Trigonal Sn2TiSe5Te from first principles

This crystal was built from Hf2TiSe5Te (P3m1; itself made from HfSe2 by substitution) by replacing Hf by Sn.

r2SCAN+rVV10: meta-GGA DFT (VASP), gave the structure
rev-vdW-DF2: plane-wave DFT (VASP), relaxed for itself
LDA: plane-wave DFT (GPAW), at the r2SCAN+rVV10 geometry

Computing times, on virtual CPUs of a shared Intel Xeon server
Method | k-points | One run
r2SCAN+rVV10 (VASP) | 10×10×2 | not given
rev-vdW-DF2 (VASP) | 10×10×2 | not given
LDA (GPAW) | 10×10×2 | 2.6 min on 2 CPUs
rMS-RPBEl (VASP) | 10×10×2 | not given
HSE06 (VASP) | 5×5×1 | not given
HSEsol (VASP) | 5×5×1 | not given
One run is the wall time to compute the 9-atom cell from scratch, at fixed geometry with those k-points, plus any analysis of its bands, orbitals and charges, which differs between methods.

The density of states is a broadened average over interpolated bands, and can be 20% or more from the value at the Fermi level itself.

Trigonal, P3m1 (No. 156), with a = 3.786 Å, c = 18.863 Å
Ti 1a (0, 0, 0.6652)
Se 1c (2/3, 1/3, 0.2598), 1c (2/3, 1/3, 0.5897), 1b (1/3, 2/3, 0.4289), 1c (2/3, 1/3, 0.9004), 1b (1/3, 2/3, 0.7408)
Te 1b (1/3, 2/3, 0.0858)
Sn 1a (0, 0, 0.9846), 1a (0, 0, 0.3448)

Method | Formation energy (eV/atom) | Volume per atom (Å³) | Density of states at E_F (states/eV per atom)
r2SCAN+rVV10 | −0.629 | 26.02 | 0.21
rev-vdW-DF2 | −0.517 | 25.70 | 0.32
LDA | n/a | n/a | 0.28

It has no band gap in r2SCAN+rVV10.